Relaxed structures: LaYCu2O2Te2

In LaYCu2O2Te2, every Y atom was replaced by Sc, Lu or Bi. Each began in the structure of LaYCu2O2Te2, and the atoms and the lattice relaxed within its symmetry.

LaYCu2O2Te2 (P4mm), relaxed in PBEsol (our DFT code):
{"group": "P4mm", "cell": {"a": 4.039, "c": 9.227}, "sites": [["Cu", "2c", 0, 0.5, 0.6233], ["La", "1a", 0, 0, 0.9996], ["O", "2c", 0, 0.5, 0.1339], ["Te", "1a", 0, 0, 0.4417], ["Te", "1b", 0.5, 0.5, 0.8033], ["Y", "1b", 0.5, 0.5, 0.2435]]}

LaYCu2O2Te2 (P4mm), relaxed in B1WC (VASP):
{"group": "P4mm", "cell": {"a": 4.039, "c": 9.265}, "sites": [["Cu", "2c", 0, 0.5, 0.623], ["La", "1a", 0, 0, 0.0013], ["O", "2c", 0, 0.5, 0.1339], ["Te", "1a", 0, 0, 0.4414], ["Te", "1b", 0.5, 0.5, 0.8037], ["Y", "1b", 0.5, 0.5, 0.2424]]}

LaScCu2O2Te2 (P4mm), relaxed in PBEsol (our DFT code):
{"group": "P4mm", "cell": {"a": 3.945, "c": 9.28}, "sites": [["Cu", "2c", 0, 0.5, 0.6211], ["La", "1a", 0, 0, 0.0015], ["O", "2c", 0, 0.5, 0.1425], ["Sc", "1b", 0.5, 0.5, 0.2312], ["Te", "1a", 0, 0, 0.4361], ["Te", "1b", 0.5, 0.5, 0.8065]]}

LaLuCu2O2Te2 (P4mm), relaxed in PBEsol (our DFT code):
{"group": "P4mm", "cell": {"a": 4.006, "c": 9.248}, "sites": [["Cu", "2c", 0, 0.5, 0.6226], ["La", "1a", 0, 0, 0.9999], ["Lu", "1b", 0.5, 0.5, 0.2407], ["O", "2c", 0, 0.5, 0.1366], ["Te", "1a", 0, 0, 0.4393], ["Te", "1b", 0.5, 0.5, 0.8041]]}

LaLuCu2O2Te2 (P4mm), relaxed in B1WC (VASP):
{"group": "P4mm", "cell": {"a": 4.013, "c": 9.28}, "sites": [["Cu", "2c", 0, 0.5, 0.6224], ["La", "1a", 0, 0, 0.0015], ["Lu", "1b", 0.5, 0.5, 0.2404], ["O", "2c", 0, 0.5, 0.136], ["Te", "1a", 0, 0, 0.4394], ["Te", "1b", 0.5, 0.5, 0.8043]]}

LaBiCu2O2Te2 (P4mm), held on the lattice of LaYCu2O2Te2, relaxed in PBEsol (our DFT code):
{"group": "P4mm", "cell": {"a": 4.04, "c": 9.22}, "sites": [["Bi", "1b", 0.5, 0.5, 0.2525], ["Cu", "2c", 0, 0.5, 0.6274], ["La", "1a", 0, 0, 0.9917], ["O", "2c", 0, 0.5, 0.1258], ["Te", "1a", 0, 0, 0.4478], ["Te", "1b", 0.5, 0.5, 0.8041]]}

LaBiCu2O2Te2 (P4mm), held on the lattice of LaYCu2O2Te2, relaxed in r2SCAN (our DFT code):
{"group": "P4mm", "cell": {"a": 4.08, "c": 9.397}, "sites": [["Bi", "1b", 0.5, 0.5, 0.2493], ["Cu", "2c", 0, 0.5, 0.6262], ["La", "1a", 0, 0, 0.9941], ["O", "2c", 0, 0.5, 0.1271], ["Te", "1a", 0, 0, 0.4499], ["Te", "1b", 0.5, 0.5, 0.8025]]}

LaBiCu2O2Te2 (P4mm), held on the lattice of LaYCu2O2Te2, relaxed in HSE06 (our DFT code):
{"group": "P4mm", "cell": {"a": 4.079, "c": 9.438}, "sites": [["Bi", "1b", 0.5, 0.5, 0.2488], ["Cu", "2c", 0, 0.5, 0.6249], ["La", "1a", 0, 0, 0.9971], ["O", "2c", 0, 0.5, 0.1277], ["Te", "1a", 0, 0, 0.4467], ["Te", "1b", 0.5, 0.5, 0.8046]]}
